Computed properties of Na4MnFeCl8 (P2/m)

The starting structure is that of Na2MnCl4 (Pbam), with half of the Mn replaced by Fe in one ordered arrangement.

How was it computed?
Structure relaxed by PBEsol in the program GPAW. Relaxed separately: the machine-learned potential MACE-MPA-0.

Computing times, on virtual CPUs of a shared Intel Xeon server
Method | k-points | One run
PBEsol (GPAW) | 4×7×3 | 3.9 min on 8 CPUs
HSE06 (VASP) | 2×4×1 | not given
MACE-MPA-0 | n/a | under 1 s on 1 CPU
One run is the wall time to compute the 14-atom cell from scratch, at fixed geometry with those k-points, plus any analysis of its bands, orbitals and charges, which differs between methods.

PBEsol often misses the gap of magnetic compounds like this one. The formation energy's elemental references include antiferromagnetic fcc Mn. The spins were started parallel, and another order may lie lower.

Where are the atoms?
The crystal is monoclinic, P2/m (No. 10), with a = 6.840 Å, b = 3.797 Å, c = 11.657 Å, β = 90.5°. Its sites are Na 2n (0.087, 1/2, 0.6835), 2n (0.417, 1/2, 0.1740); Cl 2n (0.261, 1/2, 0.4547), 2m (0.122, 0, 0.1929), 2m (0.620, 0, 0.3015), 2n (0.773, 1/2, 0.0454); Mn 1g (1/2, 0, 1/2); Fe 1a (0, 0, 0). Mn has 6 Cl at 2.46 to 2.56 Å; Fe has 6 Cl at 2.39 to 2.51 Å.

What does the calculation predict?
Property | Method and value
Formation energy (eV/atom) | PBEsol gives −1.427, MACE-MPA-0 gives −1.518
Bulk modulus (GPa) | MACE-MPA-0 gives 21

Local-orbital LDA in the program CP2K has no result, as it didn't converge within the allowed steps. mBJ in the program VASP has no result, as it failed a test of convergence.

What is known of its stability?
At 0 K, MACE-MPA-0 finds no imaginary vibration in a supercell of 28 atoms.